Relaxed structures: HfZr4N5

Shear strain was applied to HfZr4N5 between [010] and [100]. The strain is the decrease of the right angle between them, in hundredths of a radian. Indices refer to the conventional cell of the ordered crystal (C2/m). On the cubic axes of the simpler crystal in which Zr and Hf aren't told apart, [010] is of the type <110> and [100] is of the type <332>. Only the atoms relaxed in the strained cells.

HfZr4N5 (C2/m), relaxed in r2SCAN (VASP):
{"group": "C2/m", "cell": {"a": 10.747, "b": 3.226, "c": 7.93, "beta": 119.57}, "sites": [["Hf", "2a", 0, 0, 0], ["N", "2c", 0, 0, 0.5], ["N", "4i", 0.0963, 0.5, 0.9037], ["N", "4i", 0.1961, 0, 0.2938], ["Zr", "4i", 0.101, 0.5, 0.4022], ["Zr", "4i", 0.1978, 0, 0.7984]]}

HfZr4N5 (C2/m), +1.5% shear strain between [010] and [100], relaxed in PBE (VASP):
{"group": "P-1", "cell": {"a": 3.235, "b": 5.6, "c": 7.245, "alpha": 75.23, "beta": 77.28, "gamma": 74.07}, "sites": [["Hf", "1a", 0, 0, 0], ["N", "1g", 0, 0.5, 0.5], ["N", "2i", 0.1966, 0.9012, 0.7052], ["N", "2i", 0.4036, 0.2903, 0.9031], ["Zr", "2i", 0.1984, 0.4024, 0.2013], ["Zr", "2i", 0.3993, 0.7998, 0.4019]]}

HfZr4N5 (C2/m), +3% shear strain between [010] and [100], relaxed in PBE (VASP):
{"group": "P-1", "cell": {"a": 3.235, "b": 5.577, "c": 7.24, "alpha": 75.4, "beta": 77.45, "gamma": 74.87}, "sites": [["Hf", "1a", 0, 0, 0], ["N", "1g", 0, 0.5, 0.5], ["N", "2i", 0.1964, 0.9011, 0.7052], ["N", "2i", 0.404, 0.2904, 0.9031], ["Zr", "2i", 0.1985, 0.4024, 0.2013], ["Zr", "2i", 0.3994, 0.7999, 0.4019]]}

HfZr4N5 (C2/m), +4.5% shear strain between [010] and [100], relaxed in PBE (VASP):
{"group": "P-1", "cell": {"a": 3.236, "b": 5.555, "c": 7.235, "alpha": 75.57, "beta": 77.61, "gamma": 75.66}, "sites": [["Hf", "1a", 0, 0, 0], ["N", "1g", 0, 0.5, 0.5], ["N", "2i", 0.1962, 0.9011, 0.7053], ["N", "2i", 0.4045, 0.2904, 0.9032], ["Zr", "2i", 0.1986, 0.4024, 0.2013], ["Zr", "2i", 0.3997, 0.7999, 0.402]]}

HfZr4N5 (C2/m), +4.5% shear strain between [010] and [100], relaxed in r2SCAN (VASP):
{"group": "P-1", "cell": {"a": 3.227, "b": 5.542, "c": 7.218, "alpha": 75.58, "beta": 77.62, "gamma": 75.67}, "sites": [["Hf", "1a", 0, 0, 0], ["N", "1g", 0, 0.5, 0.5], ["N", "2i", 0.1952, 0.9014, 0.7064], ["N", "2i", 0.4048, 0.2889, 0.9038], ["Zr", "2i", 0.1985, 0.4028, 0.2018], ["Zr", "2i", 0.3997, 0.7999, 0.4023]]}
